Relaxed structures: ZnCdTe2

One point defect at a time was put into ZnCdTe2: Zn vacancy; Cd vacancy; Te interstitial. The perfect cell has 32 atoms. Its lattice was held, and the atoms relaxed.

A neutral Zn vacancy in ZnCdTe2 (I-42d), 32-atom cell, spin-polarized, relaxed in PBEsol (VASP):
{"group": "I-4", "cell": {"a": 8.902, "c": 24.949}, "sites": [["Cd", "4e", 0, 0, 0.2537], ["Cd", "4f", 0, 0.5, 0.0004], ["Cd", "8g", 0.2411, 0.2506, 0.6275], ["Te", "8g", 0.0113, 0.7403, 0.1877], ["Te", "8g", 0.0115, 0.2373, 0.4366], ["Te", "8g", 0.0121, 0.2383, 0.937], ["Te", "8g", 0.013, 0.721, 0.6921], ["Zn", "2a", 0, 0, 0], ["Zn", "2b", 0, 0, 0.5], ["Zn", "2c", 0, 0.5, 0.25], ["Zn", "8g", 0.242, 0.7498, 0.6273]]}

A neutral Cd vacancy in ZnCdTe2 (I-42d), 32-atom cell, relaxed in PBEsol (VASP):
{"group": "I-4", "cell": {"a": 8.902, "c": 24.949}, "sites": [["Cd", "2a", 0, 0, 0], ["Cd", "2b", 0, 0, 0.5], ["Cd", "2c", 0, 0.5, 0.25], ["Cd", "8g", 0.2391, 0.7487, 0.6282], ["Te", "8g", 0.0107, 0.7402, 0.4358], ["Te", "8g", 0.0115, 0.2369, 0.1872], ["Te", "8g", 0.0125, 0.737, 0.937], ["Te", "8g", 0.0132, 0.2563, 0.6947], ["Zn", "4e", 0, 0, 0.2521], ["Zn", "4f", 0, 0.5, 0.0013], ["Zn", "8g", 0.24, 0.2495, 0.6278]]}

A neutral Te interstitial in ZnCdTe2 (I-42d), 32-atom cell, relaxed in PBEsol (VASP):
33
Lattice="6.2948 -6.2948 0 -6.2948 -6.2948 0 0 -6.2948 -12.4746" pbc="T T T"
Cd 3.128 -9.414 -12.315
Zn 0.188 -6.384 -12.181
Te 1.524 -14.187 -11.14
Te -1.388 -11.054 -10.877
Te 4.898 -11.055 -10.876
Te 1.525 -7.922 -10.613
Zn 0.188 -15.726 -9.572
Cd 3.127 -12.695 -9.437
Zn -0.001 -9.536 -9.264
Cd -2.999 -12.589 -9.199
Te -1.3 -14.397 -7.926
Te -4.762 -10.869 -7.869
Te 1.545 -11.063 -7.823
Te -1.715 -8.172 -7.834
Zn 3.251 -9.56 -6.603
Cd -0.357 -6.23 -6.419
Zn -3.227 -9.562 -6.195
Cd -0.019 -12.667 -6.128
Te 2.125 -7.312 -5.862
Te -1.82 -4.667 -4.691
Te -1.82 -11.149 -4.587
Te -4.536 -7.908 -4.639
Te 2.125 -8.504 -3.417
Cd -0.02 -3.148 -3.151
Zn -3.228 -6.254 -3.083
Cd -0.358 -9.585 -2.859
Zn 3.25 -6.255 -2.675
Te 1.545 -4.751 -1.456
Te 1.532 -11.241 -1.41
Te 4.994 -7.713 -1.353
Te -1.715 -7.643 -1.444
Cd -3.001 -3.225 -0.08
Zn -0.001 -6.278 -0.015
